Monoclinic Nb3MoS4Se4 from first principles

Nb3MoS4Se4 was derived from W3MoS4Se4 (Pm; itself made from WS2 by substitution) by replacing W by Nb.

Method
The geometry is from PBE+D3(BJ) (VASP, 450 eV cutoff) under symmetry constraints.

Computing times, on virtual CPUs of a shared server
Method | k-points | One run
PBE+D3(BJ) (VASP) | 6×10×3 | 2.1 min on 8 CPUs
r2SCAN+rVV10 (VASP) | 6×10×3 | 5.9 min on 8 CPUs
One run is the wall time to compute the 12-atom cell from scratch, at fixed geometry with those k-points, plus any analysis of its bands, orbitals and charges, which differs between methods.

The density of states is a broadened average over interpolated bands, and can be 20% or more from the value at the Fermi level itself. The orbitals' densities at the program's own Fermi level add up to more than the PBE+D3(BJ) density of states. Two such values in three are over 10% too low, and some by half. The formation energy's elemental references include the S8 molecule.

Structure
data_Nb3MoS4Se4
_symmetry_space_group_name_H-M 'Pm'
_symmetry_Int_Tables_number 6
_cell_length_a 5.773
_cell_length_b 3.328
_cell_length_c 12.258
_cell_angle_alpha 90
_cell_angle_beta 90.03
_cell_angle_gamma 90
loop_
_atom_site_label
_atom_site_fract_x
_atom_site_fract_y
_atom_site_fract_z
S1 0.8331 0.5 0.8821
S2 0.1604 0.5 0.1187
S3 0.8325 0.5 0.6237
S4 0.6712 0 0.121
Se1 0.1616 0.5 0.3817
Se2 0.6701 0 0.3794
Se3 0.3359 0 0.89
Se4 0.3359 0 0.6154
Mo1 0.8344 0.5 0.2419
Nb1 0.1557 0.5 0.7526
Nb2 0.6799 0 0.7528
Nb3 0.3293 0 0.2407

Properties
Property | PBE+D3(BJ)
Formation energy (eV/atom) | −0.956
Volume per atom (Å³) | 19.63
Density of states within 0.4 eV of E_F (states/eV per atom) | 0.58

It has no band gap in PBE+D3(BJ). The tight-binding model GFN1-xTB has no result, as it relaxes the crystal to another structure.